Relaxed structures: Cu3Si2

Films of Cu3Si2 with (10-11) faces were cut to different thicknesses. Each has the bulk's composition, and bare surfaces. The in-plane lattice was held at the bulk's, and all atoms relaxed.

The (10-11) surface of Cu3Si2 (R-3m), 4.6 Å film, relaxed in r2SCAN:
10
Lattice="9.9226 0.0049 0 -0.3637 2.6571 0 0 0 17.1685" pbc="T T F"
Si 7.498 2.38 6.776
Cu 3.878 0.531 7.181
Cu 9.539 1.306 7.435
Si 1.688 0.231 8.027
Cu 5.57 2.116 7.987
Si 7.505 1.027 9.142
Cu 3.259 1.8 9.181
Cu 9.213 2.615 9.734
Cu 5.315 0.728 9.987
Si 1.332 1.536 10.393

The (10-11) surface of Cu3Si2 (R-3m), 4.6 Å film, relaxed in PBEsol:
10
Lattice="9.8837 0.0001 0 -0.3636 2.6561 0 0 0 17.1685" pbc="T T F"
Si 7.461 2.374 6.762
Cu 3.868 0.529 7.181
Cu 9.492 1.299 7.448
Si 1.684 0.231 8.014
Cu 5.549 2.113 7.99
Si 7.472 1.023 9.154
Cu 3.243 1.797 9.178
Cu 9.184 2.61 9.72
Cu 5.289 0.724 9.988
Si 1.332 1.535 10.406

The (10-11) surface of Cu3Si2 (R-3m), 6.9 Å film, relaxed in r2SCAN:
15
Lattice="9.9226 0.0049 0 -0.3637 2.6571 0 0 0 19.483" pbc="T T F"
Si 7.526 2.384 6.571
Cu 3.84 0.526 7.287
Cu 9.557 1.308 7.467
Cu 5.586 2.118 7.939
Si 1.676 0.229 8.218
Si 7.534 1.031 8.883
Cu 3.319 1.808 9.322
Cu 9.194 2.612 9.741
Cu 5.51 0.754 10.161
Si 1.295 1.531 10.6
Si 7.152 2.333 11.265
Cu 3.243 0.444 11.544
Cu 9.194 1.259 12.016
Cu 4.988 2.036 12.196
Si 1.302 0.178 12.912

The (10-11) surface of Cu3Si2 (R-3m), 6.9 Å film, relaxed in PBEsol:
15
Lattice="9.8837 0.0001 0 -0.3636 2.6561 0 0 0 19.483" pbc="T T F"
Si 7.478 2.377 6.563
Cu 3.824 0.523 7.286
Cu 9.504 1.301 7.471
Cu 5.558 2.114 7.947
Si 1.667 0.228 8.197
Si 7.5 1.027 8.892
Cu 3.308 1.806 9.319
Cu 9.156 2.606 9.741
Cu 5.485 0.751 10.163
Si 1.293 1.53 10.591
Si 7.125 2.328 11.286
Cu 3.235 0.443 11.536
Cu 9.172 1.256 12.012
Cu 4.969 2.033 12.197
Si 1.315 0.18 12.92

The (10-11) surface of Cu3Si2 (R-3m), 9.3 Å film, relaxed in r2SCAN:
20
Lattice="9.9226 0.0049 0 -0.3637 2.6571 0 0 0 21.7975" pbc="T T F"
Si 7.494 2.379 6.539
Cu 3.857 0.528 7.246
Cu 9.55 1.307 7.445
Cu 5.579 2.117 7.972
Si 1.704 0.233 8.122
Si 7.541 1.032 8.849
Cu 3.342 1.811 9.308
Cu 9.216 2.615 9.748
Cu 5.506 0.754 10.245
Si 1.325 1.535 10.582
Si 7.139 2.331 11.215
Cu 3.322 0.455 11.552
Cu 9.17 1.255 12.049
Cu 5.123 2.055 12.49
Si 1.287 0.176 12.948
Si 7.124 0.975 13.676
Cu 2.886 1.748 13.825
Cu 8.837 2.563 14.353
Cu 4.971 0.681 14.551
Si 0.97 1.486 15.259

The (10-11) surface of Cu3Si2 (R-3m), 9.3 Å film, relaxed in PBEsol:
20
Lattice="9.8837 0.0001 0 -0.3636 2.6561 0 0 0 21.7975" pbc="T T F"
Si 7.451 2.373 6.53
Cu 3.838 0.525 7.252
Cu 9.501 1.301 7.456
Cu 5.551 2.113 7.976
Si 1.693 0.232 8.12
Si 7.506 1.028 8.853
Cu 3.329 1.809 9.313
Cu 9.177 2.609 9.749
Cu 5.481 0.75 10.245
Si 1.32 1.534 10.582
Si 7.109 2.326 11.215
Cu 3.312 0.453 11.553
Cu 9.135 1.251 12.048
Cu 5.1 2.051 12.485
Si 1.287 0.176 12.944
Si 7.099 0.972 13.678
Cu 2.878 1.747 13.821
Cu 8.812 2.559 14.342
Cu 4.955 0.678 14.545
Si 0.979 1.487 15.268
